Relaxed structures: Mg2SnHg2S5

Hydrostatic pressure was applied to Mg2SnHg2S5. The atoms and the lattice relaxed at each pressure.

Mg2SnHg2S5 (R3m), unstable to distortion according to a learned potential, relaxed in BEEF-vdW (VASP):
{"group": "R3m", "cell": {"a": 3.898, "c": 48.474}, "sites": [["Hg", "3a", 0, 0, 0.2026], ["Hg", "3a", 0, 0, 0.6037], ["Mg", "3a", 0, 0, 0.0014], ["Mg", "3a", 0, 0, 0.3957], ["S", "3a", 0, 0, 0.0925], ["S", "3a", 0, 0, 0.3063], ["S", "3a", 0, 0, 0.4988], ["S", "3a", 0, 0, 0.6995], ["S", "3a", 0, 0, 0.9021], ["Sn", "3a", 0, 0, 0.7976]]}

Mg2SnHg2S5 (R3m), at 4 GPa, relaxed in r2SCAN (VASP):
{"group": "R3m", "cell": {"a": 3.783, "c": 46.986}, "sites": [["Hg", "3a", 0, 0, 0.3967], ["Hg", "3a", 0, 0, 0.7974], ["Mg", "3a", 0, 0, 0.6044], ["Mg", "3a", 0, 0, 0.9989], ["S", "3a", 0, 0, 0.0979], ["S", "3a", 0, 0, 0.3006], ["S", "3a", 0, 0, 0.5007], ["S", "3a", 0, 0, 0.6944], ["S", "3a", 0, 0, 0.9069], ["Sn", "3a", 0, 0, 0.2021]]}

Mg2SnHg2S5 (R3m), at 4 GPa, relaxed in PBEsol (VASP):
{"group": "R3m", "cell": {"a": 3.759, "c": 46.481}, "sites": [["Hg", "3a", 0, 0, 0.3969], ["Hg", "3a", 0, 0, 0.7973], ["Mg", "3a", 0, 0, 0.6042], ["Mg", "3a", 0, 0, 0.9992], ["S", "3a", 0, 0, 0.0981], ["S", "3a", 0, 0, 0.3007], ["S", "3a", 0, 0, 0.5001], ["S", "3a", 0, 0, 0.695], ["S", "3a", 0, 0, 0.9066], ["Sn", "3a", 0, 0, 0.2018]]}

Mg2SnHg2S5 (R3m), at 4 GPa, relaxed in BEEF-vdW (VASP):
{"group": "R3m", "cell": {"a": 3.823, "c": 47.629}, "sites": [["Hg", "3a", 0, 0, 0.3962], ["Hg", "3a", 0, 0, 0.7975], ["Mg", "3a", 0, 0, 0.6045], ["Mg", "3a", 0, 0, 0.9985], ["S", "3a", 0, 0, 0.0978], ["S", "3a", 0, 0, 0.3005], ["S", "3a", 0, 0, 0.5011], ["S", "3a", 0, 0, 0.6936], ["S", "3a", 0, 0, 0.9076], ["Sn", "3a", 0, 0, 0.2026]]}

Mg2SnHg2S5 (R3m), at 8 GPa, relaxed in r2SCAN (VASP):
{"group": "R3m", "cell": {"a": 3.731, "c": 46.411}, "sites": [["Hg", "3a", 0, 0, 0.3965], ["Hg", "3a", 0, 0, 0.7975], ["Mg", "3a", 0, 0, 0.6044], ["Mg", "3a", 0, 0, 0.9988], ["S", "3a", 0, 0, 0.0978], ["S", "3a", 0, 0, 0.3006], ["S", "3a", 0, 0, 0.5008], ["S", "3a", 0, 0, 0.6942], ["S", "3a", 0, 0, 0.9071], ["Sn", "3a", 0, 0, 0.2023]]}

Mg2SnHg2S5 (R3m), at 8 GPa, relaxed in PBEsol (VASP):
{"group": "R3m", "cell": {"a": 3.708, "c": 45.924}, "sites": [["Hg", "3a", 0, 0, 0.3967], ["Hg", "3a", 0, 0, 0.7974], ["Mg", "3a", 0, 0, 0.6043], ["Mg", "3a", 0, 0, 0.999], ["S", "3a", 0, 0, 0.098], ["S", "3a", 0, 0, 0.3007], ["S", "3a", 0, 0, 0.5003], ["S", "3a", 0, 0, 0.6948], ["S", "3a", 0, 0, 0.9068], ["Sn", "3a", 0, 0, 0.202]]}

Mg2SnHg2S5 (R3m), at 8 GPa, relaxed in BEEF-vdW (VASP):
{"group": "R3m", "cell": {"a": 3.763, "c": 46.973}, "sites": [["Hg", "3a", 0, 0, 0.3961], ["Hg", "3a", 0, 0, 0.7976], ["Mg", "3a", 0, 0, 0.6046], ["Mg", "3a", 0, 0, 0.9984], ["S", "3a", 0, 0, 0.0977], ["S", "3a", 0, 0, 0.3006], ["S", "3a", 0, 0, 0.5011], ["S", "3a", 0, 0, 0.6935], ["S", "3a", 0, 0, 0.9077], ["Sn", "3a", 0, 0, 0.2028]]}

Mg2SnHg2S5 (R3m), at 12 GPa, relaxed in r2SCAN (VASP):
{"group": "R3m", "cell": {"a": 3.686, "c": 45.931}, "sites": [["Hg", "3a", 0, 0, 0.3964], ["Hg", "3a", 0, 0, 0.7976], ["Mg", "3a", 0, 0, 0.6045], ["Mg", "3a", 0, 0, 0.9986], ["S", "3a", 0, 0, 0.0977], ["S", "3a", 0, 0, 0.3006], ["S", "3a", 0, 0, 0.5009], ["S", "3a", 0, 0, 0.694], ["S", "3a", 0, 0, 0.9072], ["Sn", "3a", 0, 0, 0.2025]]}

Mg2SnHg2S5 (R3m), at 12 GPa, relaxed in PBEsol (VASP):
{"group": "R3m", "cell": {"a": 3.664, "c": 45.461}, "sites": [["Hg", "3a", 0, 0, 0.3965], ["Hg", "3a", 0, 0, 0.7975], ["Mg", "3a", 0, 0, 0.6044], ["Mg", "3a", 0, 0, 0.9988], ["S", "3a", 0, 0, 0.0979], ["S", "3a", 0, 0, 0.3007], ["S", "3a", 0, 0, 0.5004], ["S", "3a", 0, 0, 0.6945], ["S", "3a", 0, 0, 0.907], ["Sn", "3a", 0, 0, 0.2022]]}

Mg2SnHg2S5 (R3m), at 12 GPa, relaxed in BEEF-vdW (VASP):
{"group": "R3m", "cell": {"a": 3.713, "c": 46.43}, "sites": [["Hg", "3a", 0, 0, 0.2023], ["Hg", "3a", 0, 0, 0.604], ["Mg", "3a", 0, 0, 0.0017], ["Mg", "3a", 0, 0, 0.3954], ["S", "3a", 0, 0, 0.0922], ["S", "3a", 0, 0, 0.3066], ["S", "3a", 0, 0, 0.4988], ["S", "3a", 0, 0, 0.6994], ["S", "3a", 0, 0, 0.9024], ["Sn", "3a", 0, 0, 0.7971]]}
